Relaxed structures: Rb2HCl

In Rb2HCl, every Rb atom was replaced by Na or Tl. Each began in the structure of Rb2HCl, and the atoms and the lattice relaxed within its symmetry.

Rb2HCl (P4/mmm), relaxed in rVV10 (Quantum ESPRESSO):
{"group": "P4/mmm", "cell": {"a": 4.5, "c": 6.365}, "sites": [["Cl", "1c", 0.5, 0.5, 0], ["H", "1b", 0, 0, 0.5], ["Rb", "1a", 0, 0, 0], ["Rb", "1d", 0.5, 0.5, 0.5]]}

Rb2HCl (P4/mmm), relaxed in OFR2 (VASP):
{"group": "P4/mmm", "cell": {"a": 4.487, "c": 6.346}, "sites": [["Cl", "1c", 0.5, 0.5, 0], ["H", "1b", 0, 0, 0.5], ["Rb", "1a", 0, 0, 0], ["Rb", "1d", 0.5, 0.5, 0.5]]}

Rb2HCl (P4/mmm), relaxed in HSE06 (VASP):
{"group": "P4/mmm", "cell": {"a": 4.573, "c": 6.464}, "sites": [["Cl", "1c", 0.5, 0.5, 0], ["H", "1b", 0, 0, 0.5], ["Rb", "1a", 0, 0, 0], ["Rb", "1d", 0.5, 0.5, 0.5]]}

Na2HCl (P4/mmm), unstable to distortion according to a learned potential, relaxed in rVV10 (Quantum ESPRESSO):
{"group": "P4/mmm", "cell": {"a": 3.81, "c": 5.377}, "sites": [["Cl", "1c", 0.5, 0.5, 0], ["H", "1b", 0, 0, 0.5], ["Na", "1a", 0, 0, 0], ["Na", "1d", 0.5, 0.5, 0.5]]}

Na2HCl (P4/mmm), unstable to distortion according to a learned potential, relaxed in r2SCAN (GPAW):
{"group": "P4/mmm", "cell": {"a": 3.804, "c": 5.372}, "sites": [["Cl", "1c", 0.5, 0.5, 0], ["H", "1b", 0, 0, 0.5], ["Na", "1a", 0, 0, 0], ["Na", "1d", 0.5, 0.5, 0.5]]}

Na2HCl (P4/mmm), unstable to distortion according to a learned potential, relaxed in LDA (SIESTA):
{"group": "P4/mmm", "cell": {"a": 3.722, "c": 5.26}, "sites": [["Cl", "1c", 0.5, 0.5, 0], ["H", "1b", 0, 0, 0.5], ["Na", "1a", 0, 0, 0], ["Na", "1d", 0.5, 0.5, 0.5]]}

Tl2HCl (P4/mmm), unstable to distortion according to a learned potential, relaxed in rVV10 (Quantum ESPRESSO):
{"group": "P4/mmm", "cell": {"a": 4.333, "c": 6.062}, "sites": [["Cl", "1c", 0.5, 0.5, 0], ["H", "1b", 0, 0, 0.5], ["Tl", "1a", 0, 0, 0], ["Tl", "1d", 0.5, 0.5, 0.5]]}

Tl2HCl (P4/mmm), unstable to distortion according to a learned potential, relaxed in r2SCAN (GPAW):
{"group": "P4/mmm", "cell": {"a": 4.339, "c": 6.064}, "sites": [["Cl", "1c", 0.5, 0.5, 0], ["H", "1b", 0, 0, 0.5], ["Tl", "1a", 0, 0, 0], ["Tl", "1d", 0.5, 0.5, 0.5]]}

Tl2HCl (P4/mmm), unstable to distortion according to a learned potential, relaxed in OFR2 (VASP):
{"group": "P4/mmm", "cell": {"a": 4.287, "c": 5.993}, "sites": [["Cl", "1c", 0.5, 0.5, 0], ["H", "1b", 0, 0, 0.5], ["Tl", "1a", 0, 0, 0], ["Tl", "1d", 0.5, 0.5, 0.5]]}

Tl2HCl (P4/mmm), unstable to distortion according to a learned potential, relaxed in HSE06 (VASP):
{"group": "P4/mmm", "cell": {"a": 4.397, "c": 6.137}, "sites": [["Cl", "1c", 0.5, 0.5, 0], ["H", "1b", 0, 0, 0.5], ["Tl", "1a", 0, 0, 0], ["Tl", "1d", 0.5, 0.5, 0.5]]}

Tl2HCl (P4/mmm), unstable to distortion according to a learned potential, relaxed in LDA (SIESTA):
{"group": "P4/mmm", "cell": {"a": 4.209, "c": 5.883}, "sites": [["Cl", "1c", 0.5, 0.5, 0], ["H", "1b", 0, 0, 0.5], ["Tl", "1a", 0, 0, 0], ["Tl", "1d", 0.5, 0.5, 0.5]]}
